Relaxed structures: GaSb

Shear strain was applied to GaSb between [1-100] and [11-20]. The strain is the decrease of the right angle between them, in hundredths of a radian. Only the atoms relaxed in the strained cells.

GaSb (P63mc), +1.12% shear strain between [1-100] and [11-20], relaxed in PBEsol:
{"group": "P2_1", "cell": {"a": 4.285, "b": 7.098, "c": 4.306, "beta": 119.52}, "sites": [["Ga", "2a", 0.3335, 0.9995, 0.6673], ["Sb", "2a", 0.3332, 0.6255, 0.6683]]}

GaSb (P63mc), +2.25% shear strain between [1-100] and [11-20], relaxed in PBEsol:
{"group": "P2_1", "cell": {"a": 4.264, "b": 7.098, "c": 4.306, "beta": 119.03}, "sites": [["Ga", "2a", 0.3337, 0.9994, 0.6674], ["Sb", "2a", 0.3329, 0.6256, 0.6704]]}

GaSb (P63mc), +3.38% shear strain between [1-100] and [11-20], relaxed in PBEsol:
{"group": "P2_1", "cell": {"a": 4.243, "b": 7.098, "c": 4.307, "beta": 118.54}, "sites": [["Ga", "2a", 0.3339, 0.9994, 0.6673], ["Sb", "2a", 0.3325, 0.6256, 0.6725]]}
